Relaxed structures: SnGeS2Se2

In SnGeS2Se2, a fraction x of the Ge atoms was replaced by Si. Every composition used one cell of 12 atoms with 2 of these sites, and the atoms and the lattice relaxed.

SnGeS2Se2 (C2/m), relaxed in HSE06+D3 (VASP):
{"group": "C2/m", "cell": {"a": 13.827, "b": 3.61, "c": 6.256, "beta": 114.51}, "sites": [["Ge", "2d", 0, 0.5, 0.5], ["S", "4i", 0.1085, 0, 0.7559], ["Se", "4i", 0.1245, 0.5, 0.2979], ["Sn", "2a", 0, 0, 0]]}

SnGeS2Se2 (C2/m), relaxed in rev-vdW-DF2 (VASP):
{"group": "C2/m", "cell": {"a": 13.416, "b": 3.661, "c": 6.327, "beta": 115.6}, "sites": [["Ge", "2d", 0, 0.5, 0.5], ["S", "4i", 0.1162, 0, 0.7637], ["Se", "4i", 0.1323, 0.5, 0.3045], ["Sn", "2a", 0, 0, 0]]}

Sn2SiGeS4Se4 (P-1), relaxed in rev-vdW-DF2 (VASP):
{"group": "P-1", "cell": {"a": 6.978, "b": 7.208, "c": 7.23, "alpha": 104.44, "beta": 105.11, "gamma": 118.54}, "sites": [["Ge", "1h", 0.5, 0.5, 0.5], ["S", "2i", 0.4701, 0.2446, 0.6939], ["S", "2i", 0.4715, 0.2459, 0.1648], ["Se", "2i", 0.0441, 0.3074, 0.3373], ["Se", "2i", 0.0467, 0.3072, 0.8386], ["Si", "1e", 0.5, 0.5, 0], ["Sn", "1a", 0, 0, 0], ["Sn", "1b", 0, 0, 0.5]]}

Sn2SiGeS4Se4 (P-1), relaxed in r2SCAN+D3(BJ) (VASP):
{"group": "P-1", "cell": {"a": 7.028, "b": 7.178, "c": 7.195, "alpha": 119.91, "beta": 103.01, "gamma": 104.87}, "sites": [["Ge", "1b", 0, 0, 0.5], ["S", "2i", 0.2197, 0.9185, 0.7523], ["S", "2i", 0.2197, 0.4446, 0.7531], ["Se", "2i", 0.2533, 0.465, 0.3033], ["Se", "2i", 0.2554, 0.9663, 0.3041], ["Si", "1g", 0, 0.5, 0.5], ["Sn", "1a", 0, 0, 0], ["Sn", "1c", 0, 0.5, 0]]}

SnSiS2Se2 (P-1), relaxed in HSE06+D3 (VASP):
{"group": "P-1", "cell": {"a": 3.521, "b": 6.195, "c": 7.11, "alpha": 113.23, "beta": 104.32, "gamma": 90.0}, "sites": [["S", "2i", 0.1045, 0.7419, 0.209], ["Se", "2i", 0.3772, 0.6963, 0.7542], ["Si", "1e", 0.5, 0.5, 0], ["Sn", "1a", 0, 0, 0]]}

SnSiS2Se2 (P-1), relaxed in rev-vdW-DF2 (VASP):
{"group": "P-1", "cell": {"a": 3.544, "b": 6.285, "c": 6.999, "alpha": 65.84, "beta": 75.34, "gamma": 90.0}, "sites": [["S", "2i", 0.1098, 0.7471, 0.7802], ["Se", "2i", 0.371, 0.6875, 0.2582], ["Si", "1e", 0.5, 0.5, 0], ["Sn", "1a", 0, 0, 0]]}

SnSiS2Se2 (started in P-1), relaxed in r2SCAN+D3(BJ) (VASP):
{"group": "C2/m", "cell": {"a": 13.604, "b": 3.539, "c": 6.219, "beta": 114.77}, "sites": [["S", "4i", 0.1077, 0, 0.7465], ["Se", "4i", 0.1258, 0.5, 0.3072], ["Si", "2d", 0, 0.5, 0.5], ["Sn", "2a", 0, 0, 0]]}
